ScInSn (Cmcm)

This crystal was derived from ZrInSn (Cmcm) by replacing Zr by Sc.

VASP relaxed the cell in r2SCAN, with PBE PAW potentials (Sc_sv, In_d, Sn_d), a 450 eV cutoff, Gaussian smearing of 0.1 eV. A copy was also relaxed with PBEsol (VASP) and the machine-learned potential PET-MAD-S 1.6.

Computing times, on virtual CPUs of a shared AMD EPYC server
Method | k-points | One run
r2SCAN (VASP) | 9×9×9 | not given
r2SCAN (GPAW) | 9×9×9 | 9.9 min on 8 CPUs
PBEsol (VASP) | 9×9×9 | not given
PET-MAD-S 1.6 | n/a | under 1 s on 1 CPU
One run is the wall time to compute the 6-atom cell from scratch, at fixed geometry with those k-points, plus any analysis of its bands, orbitals and charges, which differs between methods.

The density of states is a broadened average over interpolated bands, and can be 20% or more from the value at the Fermi level itself.

{"space_group": "Cmcm (No. 63)", "abc_angstrom": [4.284, 15.465, 4.213], "angles": [90, 90, 90], "sites": [["Sc", "4c", 0, 0.0889, 0.25], ["In", "4c", 0, 0.7447, 0.25], ["Sn", "4c", 0, 0.4283, 0.25]]}

Property | r2SCAN | PBEsol | PET-MAD-S 1.6
Formation energy (eV/atom) | −0.487 | −0.505 | −0.484
Volume per atom (Å³) | 23.26 | 22.51 | 23.17
Bulk modulus (GPa) | n/a | n/a | 59
Density of states at E_F (states/eV per atom) | 0.50 | 0.55 | n/a

It has no band gap in r2SCAN.

At 0 K, PET-MAD-S 1.6 finds no imaginary vibration in a supercell of 12 atoms.